Relaxed structures: ScNi2Si

One point defect at a time was put into ScNi2Si: Ni-on-Si antisite; Ni vacancy. The perfect cell has 32 atoms. Its lattice was held, and the atoms relaxed.

ScNi2Si (P63/mmc), relaxed in PBEsol:
{"group": "P6_3/mmc", "cell": {"a": 3.902, "c": 8.127}, "sites": [["Ni", "4f", "1/3", "2/3", 0.5773], ["Sc", "2c", "1/3", "2/3", 0.25], ["Si", "2a", 0, 0, 0]]}

ScNi2Si (P63/mmc), relaxed in r2SCAN+rVV10:
{"group": "P6_3/mmc", "cell": {"a": 3.898, "c": 8.201}, "sites": [["Ni", "4f", "1/3", "2/3", 0.0762], ["Sc", "2d", "1/3", "2/3", 0.75], ["Si", "2a", 0, 0, 0]]}

A neutral Ni-on-Si antisite in ScNi2Si (P63/mmc), 32-atom cell, relaxed in r2SCAN:
{"group": "P-3m1", "cell": {"a": 7.81, "c": 8.245}, "sites": [["Ni", "1a", 0, 0, 0], ["Ni", "2d", "1/3", "2/3", 0.0778], ["Ni", "2d", "1/3", "2/3", 0.4223], ["Ni", "6i", 0.1668, 0.3336, 0.5735], ["Ni", "6i", 0.1695, 0.3389, 0.9268], ["Sc", "2d", "1/3", "2/3", 0.7483], ["Sc", "6i", 0.1637, 0.3274, 0.2479], ["Si", "1b", 0, 0, 0.5], ["Si", "3e", 0, 0.5, 0], ["Si", "3f", 0, 0.5, 0.5]]}

A neutral Ni-on-Si antisite in ScNi2Si (P63/mmc), 32-atom cell, relaxed in PBEsol:
{"group": "P-3m1", "cell": {"a": 7.803, "c": 8.127}, "sites": [["Ni", "1a", 0, 0, 0], ["Ni", "2d", "1/3", "2/3", 0.0796], ["Ni", "2d", "1/3", "2/3", 0.4204], ["Ni", "6i", 0.1668, 0.3336, 0.5753], ["Ni", "6i", 0.1694, 0.3388, 0.9251], ["Sc", "2d", "1/3", "2/3", 0.7483], ["Sc", "6i", 0.1635, 0.3269, 0.2479], ["Si", "1b", 0, 0, 0.5], ["Si", "3e", 0, 0.5, 0], ["Si", "3f", 0, 0.5, 0.5]]}

A neutral Ni-on-Si antisite in ScNi2Si (P63/mmc), 32-atom cell, relaxed in r2SCAN+rVV10:
{"group": "P-3m1", "cell": {"a": 7.796, "c": 8.201}, "sites": [["Ni", "1a", 0, 0, 0], ["Ni", "2d", "1/3", "2/3", 0.0783], ["Ni", "2d", "1/3", "2/3", 0.4217], ["Ni", "6i", 0.1668, 0.3336, 0.5742], ["Ni", "6i", 0.1694, 0.3387, 0.9261], ["Sc", "2d", "1/3", "2/3", 0.7483], ["Sc", "6i", 0.1637, 0.3274, 0.2479], ["Si", "1b", 0, 0, 0.5], ["Si", "3e", 0, 0.5, 0], ["Si", "3f", 0, 0.5, 0.5]]}

A neutral Ni vacancy in ScNi2Si (P63/mmc), 32-atom cell, relaxed in r2SCAN:
{"group": "P3m1", "cell": {"a": 7.81, "c": 8.245}, "sites": [["Ni", "1a", 0, 0, 0.9423], ["Ni", "1c", "2/3", "1/3", 0.074], ["Ni", "1c", "2/3", "1/3", 0.418], ["Ni", "3d", 0.0008, 0.5004, 0.9223], ["Ni", "3d", 0.1667, 0.3334, 0.4289], ["Ni", "3d", 0.1669, 0.3338, 0.0755], ["Ni", "3d", 0.5003, 0.0006, 0.5766], ["Sc", "1a", 0, 0, 0.2675], ["Sc", "1c", "2/3", "1/3", 0.7461], ["Sc", "3d", 0.0049, 0.5024, 0.2484], ["Sc", "3d", 0.1615, 0.323, 0.7508], ["Si", "1b", "1/3", "2/3", 0.5135], ["Si", "1b", "1/3", "2/3", 0.998], ["Si", "3d", 0.3341, 0.1671, 0.9983], ["Si", "3d", 0.3405, 0.1703, 0.487]]}

A neutral Ni vacancy in ScNi2Si (P63/mmc), 32-atom cell, relaxed in PBEsol:
{"group": "P3m1", "cell": {"a": 7.803, "c": 8.127}, "sites": [["Ni", "1a", 0, 0, 0.9428], ["Ni", "1c", "2/3", "1/3", 0.0765], ["Ni", "1c", "2/3", "1/3", 0.4168], ["Ni", "3d", 0.001, 0.5005, 0.9201], ["Ni", "3d", 0.1668, 0.3337, 0.0769], ["Ni", "3d", 0.1671, 0.3342, 0.4266], ["Ni", "3d", 0.5003, 0.0006, 0.5785], ["Sc", "1a", 0, 0, 0.2683], ["Sc", "1c", "2/3", "1/3", 0.7465], ["Sc", "3d", 0.0056, 0.5028, 0.2483], ["Sc", "3d", 0.1601, 0.3203, 0.7498], ["Si", "1b", "1/3", "2/3", 0.5145], ["Si", "1b", "1/3", "2/3", 0.9954], ["Si", "3d", 0.3351, 0.1675, 0.9995], ["Si", "3d", 0.3398, 0.1699, 0.4875]]}

A neutral Ni vacancy in ScNi2Si (P63/mmc), 32-atom cell, relaxed in r2SCAN+rVV10:
{"group": "P3m1", "cell": {"a": 7.796, "c": 8.201}, "sites": [["Ni", "1a", 0, 0, 0.942], ["Ni", "1c", "2/3", "1/3", 0.0748], ["Ni", "1c", "2/3", "1/3", 0.4177], ["Ni", "3d", 0.0009, 0.5004, 0.9216], ["Ni", "3d", 0.1668, 0.3337, 0.4281], ["Ni", "3d", 0.1669, 0.3338, 0.0761], ["Ni", "3d", 0.5003, 0.0006, 0.5773], ["Sc", "1a", 0, 0, 0.2675], ["Sc", "1c", "2/3", "1/3", 0.7463], ["Sc", "3d", 0.0049, 0.5025, 0.2484], ["Sc", "3d", 0.1611, 0.3223, 0.7505], ["Si", "1b", "1/3", "2/3", 0.5135], ["Si", "1b", "1/3", "2/3", 0.9974], ["Si", "3d", 0.3343, 0.1672, 0.9986], ["Si", "3d", 0.3402, 0.1701, 0.4873]]}
